Relaxed structures: LaFClI

Biaxial strain was applied to LaFClI in the (0001) plane. Positive strain is tensile. Indices refer to the conventional cell of the ordered crystal (R3m). The atoms and the rest of the lattice relaxed, so that the only stress is the imposed one.

LaFClI (R3m), relaxed in r2SCAN+D3(BJ) (our DFT code):
{"group": "R3m", "cell": {"a": 4.231, "c": 21.46}, "sites": [["Cl", "3a", 0, 0, 0.2533], ["F", "3a", 0, 0, 0.6656], ["I", "3a", 0, 0, 0.4385], ["La", "3a", 0, 0, 0.9995]]}

LaFClI (R3m), relaxed in PBEsol+D3 (SIESTA):
{"group": "R3m", "cell": {"a": 4.199, "c": 20.429}, "sites": [["Cl", "3a", 0, 0, 0.7498], ["F", "3a", 0, 0, 0.3348], ["I", "3a", 0, 0, 0.5576], ["La", "3a", 0, 0, 0.0008]]}

LaFClI (R3m), -1.5% biaxial strain in the (0001) plane, relaxed in HSE06+D3 (VASP):
{"group": "R3m", "cell": {"a": 4.162, "c": 22.204}, "sites": [["Cl", "3a", 0, 0, 0.745], ["F", "3a", 0, 0, 0.3339], ["I", "3a", 0, 0, 0.564], ["La", "3a", 0, 0, 0.0001]]}

LaFClI (R3m), -1.5% biaxial strain in the (0001) plane, relaxed in rVV10 (our DFT code):
{"group": "R3m", "cell": {"a": 4.2, "c": 21.398}, "sites": [["Cl", "3a", 0, 0, 0.7495], ["F", "3a", 0, 0, 0.3342], ["I", "3a", 0, 0, 0.5588], ["La", "3a", 0, 0, 0.0005]]}

LaFClI (R3m), -1.5% biaxial strain in the (0001) plane, relaxed in r2SCAN+D3(BJ) (our DFT code):
{"group": "R3m", "cell": {"a": 4.168, "c": 21.687}, "sites": [["Cl", "3a", 0, 0, 0.2526], ["F", "3a", 0, 0, 0.6659], ["I", "3a", 0, 0, 0.4387], ["La", "3a", 0, 0, 0.9998]]}

LaFClI (R3m), -1.5% biaxial strain in the (0001) plane, relaxed in PBEsol+D3 (SIESTA):
{"group": "R3m", "cell": {"a": 4.136, "c": 20.68}, "sites": [["Cl", "3a", 0, 0, 0.2496], ["F", "3a", 0, 0, 0.6655], ["I", "3a", 0, 0, 0.4424], ["La", "3a", 0, 0, 0.9995]]}

LaFClI (R3m), -0.75% biaxial strain in the (0001) plane, relaxed in HSE06+D3 (VASP):
{"group": "R3m", "cell": {"a": 4.194, "c": 22.117}, "sites": [["Cl", "3a", 0, 0, 0.2554], ["F", "3a", 0, 0, 0.666], ["I", "3a", 0, 0, 0.4358], ["La", "3a", 0, 0, 0.9998]]}

LaFClI (R3m), -0.75% biaxial strain in the (0001) plane, relaxed in rVV10 (our DFT code):
{"group": "R3m", "cell": {"a": 4.232, "c": 21.27}, "sites": [["Cl", "3a", 0, 0, 0.7492], ["F", "3a", 0, 0, 0.3344], ["I", "3a", 0, 0, 0.5588], ["La", "3a", 0, 0, 0.0006]]}

LaFClI (R3m), -0.75% biaxial strain in the (0001) plane, relaxed in r2SCAN+D3(BJ) (our DFT code):
{"group": "R3m", "cell": {"a": 4.199, "c": 21.573}, "sites": [["Cl", "3a", 0, 0, 0.7471], ["F", "3a", 0, 0, 0.3342], ["I", "3a", 0, 0, 0.5614], ["La", "3a", 0, 0, 0.0004]]}

LaFClI (R3m), -0.75% biaxial strain in the (0001) plane, relaxed in PBEsol+D3 (SIESTA):
{"group": "R3m", "cell": {"a": 4.167, "c": 20.545}, "sites": [["Cl", "3a", 0, 0, 0.2499], ["F", "3a", 0, 0, 0.6654], ["I", "3a", 0, 0, 0.4424], ["La", "3a", 0, 0, 0.9994]]}

LaFClI (R3m), +0.75% biaxial strain in the (0001) plane, relaxed in HSE06+D3 (VASP):
{"group": "R3m", "cell": {"a": 4.257, "c": 21.894}, "sites": [["Cl", "3a", 0, 0, 0.256], ["F", "3a", 0, 0, 0.6658], ["I", "3a", 0, 0, 0.4357], ["La", "3a", 0, 0, 0.9996]]}

LaFClI (R3m), +0.75% biaxial strain in the (0001) plane, relaxed in rVV10 (our DFT code):
{"group": "R3m", "cell": {"a": 4.296, "c": 21.008}, "sites": [["Cl", "3a", 0, 0, 0.7487], ["F", "3a", 0, 0, 0.3346], ["I", "3a", 0, 0, 0.5588], ["La", "3a", 0, 0, 0.0009]]}

LaFClI (R3m), +0.75% biaxial strain in the (0001) plane, relaxed in r2SCAN+D3(BJ) (our DFT code):
{"group": "R3m", "cell": {"a": 4.263, "c": 21.344}, "sites": [["Cl", "3a", 0, 0, 0.7464], ["F", "3a", 0, 0, 0.3345], ["I", "3a", 0, 0, 0.5615], ["La", "3a", 0, 0, 0.0006]]}

LaFClI (R3m), +0.75% biaxial strain in the (0001) plane, relaxed in PBEsol+D3 (SIESTA):
{"group": "R3m", "cell": {"a": 4.23, "c": 20.302}, "sites": [["Cl", "3a", 0, 0, 0.7496], ["F", "3a", 0, 0, 0.3349], ["I", "3a", 0, 0, 0.5576], ["La", "3a", 0, 0, 0.0009]]}

LaFClI (R3m), +1.5% biaxial strain in the (0001) plane, relaxed in HSE06+D3 (VASP):
{"group": "R3m", "cell": {"a": 4.289, "c": 21.783}, "sites": [["Cl", "3a", 0, 0, 0.2563], ["F", "3a", 0, 0, 0.6656], ["I", "3a", 0, 0, 0.4356], ["La", "3a", 0, 0, 0.9995]]}

LaFClI (R3m), +1.5% biaxial strain in the (0001) plane, relaxed in rVV10 (our DFT code):
{"group": "R3m", "cell": {"a": 4.328, "c": 20.875}, "sites": [["Cl", "3a", 0, 0, 0.7484], ["F", "3a", 0, 0, 0.3348], ["I", "3a", 0, 0, 0.5588], ["La", "3a", 0, 0, 0.001]]}

LaFClI (R3m), +1.5% biaxial strain in the (0001) plane, relaxed in r2SCAN+D3(BJ) (our DFT code):
{"group": "R3m", "cell": {"a": 4.295, "c": 21.225}, "sites": [["Cl", "3a", 0, 0, 0.2539], ["F", "3a", 0, 0, 0.6654], ["I", "3a", 0, 0, 0.4385], ["La", "3a", 0, 0, 0.9993]]}

LaFClI (R3m), +1.5% biaxial strain in the (0001) plane, relaxed in PBEsol+D3 (SIESTA):
{"group": "R3m", "cell": {"a": 4.262, "c": 20.17}, "sites": [["Cl", "3a", 0, 0, 0.7493], ["F", "3a", 0, 0, 0.3351], ["I", "3a", 0, 0, 0.5576], ["La", "3a", 0, 0, 0.0011]]}

LaFClI (R3m), +1.5% biaxial strain in the (0001) plane, other dimensions held, relaxed in HSE06+D3 (VASP):
{"group": "R3m", "cell": {"a": 4.289, "c": 21.999}, "sites": [["Cl", "3a", 0, 0, 0.257], ["F", "3a", 0, 0, 0.6657], ["I", "3a", 0, 0, 0.4348], ["La", "3a", 0, 0, 0.9996]]}

LaFClI (R3m), +1.5% biaxial strain in the (0001) plane, other dimensions held, relaxed in rVV10 (our DFT code):
{"group": "R3m", "cell": {"a": 4.328, "c": 21.141}, "sites": [["Cl", "3a", 0, 0, 0.7476], ["F", "3a", 0, 0, 0.3347], ["I", "3a", 0, 0, 0.5598], ["La", "3a", 0, 0, 0.0009]]}

LaFClI (R3m), +1.5% biaxial strain in the (0001) plane, other dimensions held, relaxed in r2SCAN+D3(BJ) (our DFT code):
{"group": "R3m", "cell": {"a": 4.295, "c": 21.461}, "sites": [["Cl", "3a", 0, 0, 0.2546], ["F", "3a", 0, 0, 0.6655], ["I", "3a", 0, 0, 0.4375], ["La", "3a", 0, 0, 0.9994]]}

LaFClI (R3m), +1.5% biaxial strain in the (0001) plane, other dimensions held, relaxed in PBEsol+D3 (SIESTA):
{"group": "R3m", "cell": {"a": 4.262, "c": 20.426}, "sites": [["Cl", "3a", 0, 0, 0.7486], ["F", "3a", 0, 0, 0.3349], ["I", "3a", 0, 0, 0.5586], ["La", "3a", 0, 0, 0.0009]]}
